Crystal record: HgZn2Pb (F-43m)

The starting structure is that of LiIn (Fd-3m), with Li replaced by Zn and In replaced by equal parts of Hg and Pb in one ordered arrangement.

The geometry is from PBEsol (GPAW, 550 eV cutoff) under symmetry constraints. Values from the machine-learned potential PET-OMat-S and PBE (VASP) follow a separate relaxation.

Computing times, on virtual CPUs of a shared server
Method | k-points | One run
PBEsol (GPAW) | 10×10×10 | 3.5 min on 2 CPUs
PBE (VASP) | 10×10×10 | not given
r2SCAN (GPAW) | 10×10×10 | 10 min on 2 CPUs
PET-OMat-S | n/a | under 1 s on 1 CPU
One run is the wall time to compute the 4-atom cell from scratch, at fixed geometry with those k-points, plus any analysis of its bands, orbitals and charges, which differs between methods.

A machine-learned potential finds that this structure, once disturbed, distorts and gains at least 124 meV per atom. The density of states is a broadened average over interpolated bands, and can be 20% or more from the value at the Fermi level itself. The Fermi velocity is from interpolated bands, which at times puts it 10 to 20% too low.

Method | Formation energy (eV/atom) | Volume per atom (Å³) | Density of states at E_F (states/eV per atom) | Mean Fermi velocity (10⁵ m/s)
PBEsol | 0.243 | 21.32 | 0.40 | 11.1
PET-OMat-S | 0.206 | 23.24 | n/a | n/a
PBE | 0.226 | 23.16 | 0.47 | 10.5

It has no band gap in PBEsol.

At 0 K, PET-OMat-S finds it unstable against strain. In PBEsol it is unstable against its elements.

The crystal is cubic (F-43m). Its primitive cell in POSCAR format:
HgZn2Pb
1.0
0 3.4935 3.4935
3.4935 0 3.4935
3.4935 3.4935 0
Zn Hg Pb
2 1 1
Direct
0.5 0.5 0.5
0.25 0.25 0.25
0.75 0.75 0.75
0 0 0